TbCuP2 (I-4m2)

TbCuP2 was modelled from YNiP2 (I-4m2) by replacing Ni by Cu, then replacing Y by Tb.

Method
The geometry is from PBEsol (VASP, 500 eV cutoff) under symmetry constraints. Single-point runs followed with the hybrid HSE06 (our DFT code). Values from the machine-learned potential PET-OMat-S follow a separate relaxation.

Computing times, on virtual CPUs of a shared AMD EPYC server
Method | k-points | One run
PBEsol (VASP) | 10×10×10 | not given
r2SCAN (VASP) | 10×10×10 | not given
HSE06 (our DFT code) | 8×8×8 | 2.8 min on 6 CPUs
PET-OMat-S | n/a | under 1 s on 1 CPU
One run is the wall time to compute the 4-atom cell from scratch, at fixed geometry with those k-points, plus any analysis of its bands, orbitals and charges, which differs between methods.

The formation energy's elemental references include orthorhombic P. PBEsol: Without U the 4f levels lie too near the Fermi level. HSE06: An open 4f shell can settle in one of several states, which need not be the lowest. The Fermi velocity is from interpolated bands, which at times puts it 10 to 20% too low. HSE06 tends to make a metal's bands too wide and its moments too large, so a GGA is often nearer to measurement. The density of states is a broadened average over interpolated bands, and can be 20% or more from the value at the Fermi level itself. The spins were started parallel, and another order may lie lower.

Properties
Formation energy (eV/atom): PBEsol gives −0.877, PET-OMat-S gives −0.827
Spin moment per atom (μB): PBEsol gives 1.44, HSE06 gives 1.51
Volume per atom (Å³): PBEsol gives 17.03, PET-OMat-S gives 17.83
Bulk modulus (GPa): PET-OMat-S gives 99
Density of states at E_F (states/eV per atom): PBEsol gives 2.07, HSE06 gives 0.19
Mean Fermi velocity (10⁵ m/s): PBEsol gives 0.8

It has no band gap in PBEsol, and the states at the Fermi level are mainly Tb f. It has none in HSE06 either. r2SCAN-L in the program VASP has no result, as it failed a test of convergence.

Stability
At 0 K, PET-OMat-S finds no imaginary vibration in a supercell of 32 atoms.

Structure
The crystal is tetragonal (I-4m2). Its primitive cell in extended XYZ format, in Å:
4
Lattice="0 -3.8188 0 -3.8188 0 0 1.9094 -1.9094 -4.6698" pbc="T T T"
P -1.909 -1.909 -1.115
P 0 -3.819 -3.554
Cu 0 -1.909 -2.335
Tb 0 0 0